Relaxed structures: Na2PbO2

One point defect at a time was put into Na2PbO2: O vacancy (next to 5 Na and 1 Pb); Pb interstitial. The perfect cell has 40 atoms. Its lattice was held, and the atoms relaxed.

A neutral O vacancy (next to 5 Na and 1 Pb) in Na2PbO2 (P212121), 40-atom cell, relaxed in PBEsol:
39
Lattice="-5.03 6.7525 0 -5.03 -6.7525 0 5.03 0 9.8233" pbc="T T T"
O -7.721 -2.355 0.604
O -2.689 -2.347 0.598
Na -5.026 -5.899 0.664
Na -5.019 0.86 0.744
Pb -4.994 -2.64 0.756
O -7.615 0.739 0.821
O -2.441 0.739 0.814
Pb -5.005 4.137 0.754
Na -2.408 -4.32 2.434
Na -2.596 2.438 2.43
Na -7.533 -0.891 2.478
Na -2.542 -0.88 2.479
Na -5.035 -2.594 4.118
O -2.539 -2.63 4.073
Pb -0.008 0.746 4.139
O -2.485 4.127 4.08
Na -0.007 -2.579 4.183
Pb -5.064 0.638 4.23
O -2.407 -5.748 4.322
O -2.318 1.017 4.299
Na -2.337 -0.861 5.553
O -4.857 2.397 5.593
O 0.169 2.404 5.585
Na -2.701 5.89 5.56
Pb -2.541 -4.058 5.688
O 0.002 -0.747 5.703
Pb -2.545 2.685 5.683
Na -0.012 -2.484 7.326
Na 0.013 0.862 7.445
Na -0.021 4.108 7.373
Na -5.009 0.987 7.471
O -0.003 -4.088 9.003
Pb -2.492 -0.681 9.039
Pb 2.549 -0.675 9.028
O -0.009 2.611 9.055
O -0.171 5.759 9.063
O -0.178 -0.971 9.173
Na -2.506 2.523 9.179
Na 2.53 2.527 9.177
